Crystal record: FePt3Co2 (Pmmm)

This crystal was derived from FePt3Ni2 (Pmmm; itself made from NiPt by substitution) by replacing Ni by Co.

PBE: plane-wave DFT (VASP), gave the structure
MACE-MPA-0: machine-learned potential, relaxed for itself

Computing times, on virtual CPUs of a shared server
Method | k-points | One run
PBE (VASP) | 11×8×2 | 3.1 min on 16 CPUs
MACE-MPA-0 | n/a | under 1 s on 1 CPU
One run is the wall time to compute the 12-atom cell from scratch, at fixed geometry with those k-points, plus any analysis of its bands, orbitals and charges, which differs between methods.

The density of states is a broadened average over interpolated bands, and can be 20% or more from the value at the Fermi level itself. The spins were started parallel, and another order may lie lower. A review of the runs doubts the density of states, as the average over energy may be far from the value at the Fermi level itself, and can even change the other way.

Formation energy (eV/atom): PBE gives −0.137, MACE-MPA-0 gives −0.137
Spin moment per atom (μB): PBE gives 1.31
Volume per atom (Å³): PBE gives 13.67, MACE-MPA-0 gives 13.71
Bulk modulus (GPa): MACE-MPA-0 gives 224
Density of states within 0.4 eV of E_F (states/eV per atom): PBE gives 1.07

It has no band gap in PBE, and the states at the Fermi level are mainly Co d and Pt d.

At 0 K, MACE-MPA-0 finds no imaginary vibration at the zone centre.

The crystal is orthorhombic (Pmmm). Its primitive cell in POSCAR format:
FePt3Co2
1.0
-2.7005 0 0
0 -3.7371 0
0 0 16.2531
Fe Co Pt
2 4 6
Direct
0.5 0.5 0.4136
0.5 0.5 0.5864
0.5 0.5 0.9179
0.5 0.5 0.0821
0.5 0.5 0.2472
0.5 0.5 0.7528
0 0 0.8344
0 0 0
0 0 0.1656
0 0 0.3314
0 0 0.5
0 0 0.6686